Cu2ScGaO4 (P312)

This crystal was modelled from Cu2InGaO4 (P-3m1; itself made from CuInO2 by substitution) by replacing In by Sc, then rearranging the Ga and Sc atoms into a pattern of space group P312.

How was it computed?
The geometry is from PBE (Quantum ESPRESSO, 50 Ry cutoff) under symmetry constraints. Values from the machine-learned potential MACE-MPA-0 follow a separate relaxation.

Computing times, on virtual CPUs of a shared server
Method | k-points | One run
PBE (Quantum ESPRESSO) | 4×4×2 | 4.3 min on 8 CPUs
MACE-MPA-0 | n/a | under 1 s on 1 CPU
One run is the wall time to compute the 24-atom cell from scratch, at fixed geometry with those k-points, plus any analysis of its bands, orbitals and charges, which differs between methods.

Where are the atoms?
data_Cu2ScGaO4
_symmetry_space_group_name_H-M 'P312'
_symmetry_Int_Tables_number 149
_cell_length_a 5.423
_cell_length_b 5.423
_cell_length_c 11.508
_cell_angle_alpha 90
_cell_angle_beta 90
_cell_angle_gamma 120
loop_
_atom_site_label
_atom_site_fract_x
_atom_site_fract_y
_atom_site_fract_z
O1 0.3333 0.3192 0.0877
O2 0.0001 0.32 0.59
Cu1 0.326 0.3173 0.2492
Ga1 0 0 0
Ga2 0.6667 0.3333 0
Sc1 0.3333 0.6667 0
Ga3 0 0 0.5
Sc2 0.6667 0.3333 0.5
Sc3 0.3333 0.6667 0.5

Sc has 6 O at 2.12 to 2.14 Å; Ga has 6 O at 2.02 to 2.04 Å.

What is known of its stability?
At 0 K, MACE-MPA-0 finds no imaginary vibration at the zone centre. In PBE another ordering, of space group P-3m1, lies 6 meV/atom lower.

What does the calculation predict?
Band gap (eV): PBE gives 1.47
Formation energy (eV/atom): PBE gives −1.808, MACE-MPA-0 gives −1.960
Volume per atom (Å³): PBE gives 12.21, MACE-MPA-0 gives 12.33
Bulk modulus (GPa): MACE-MPA-0 gives 131
Harmonic-mean electron mass (m_e): PBE gives 0.594
Harmonic-mean hole mass (m_e): PBE gives 2.83

In PBE the gap is nearly direct in this ordered cell; the valence edge is mainly Cu d.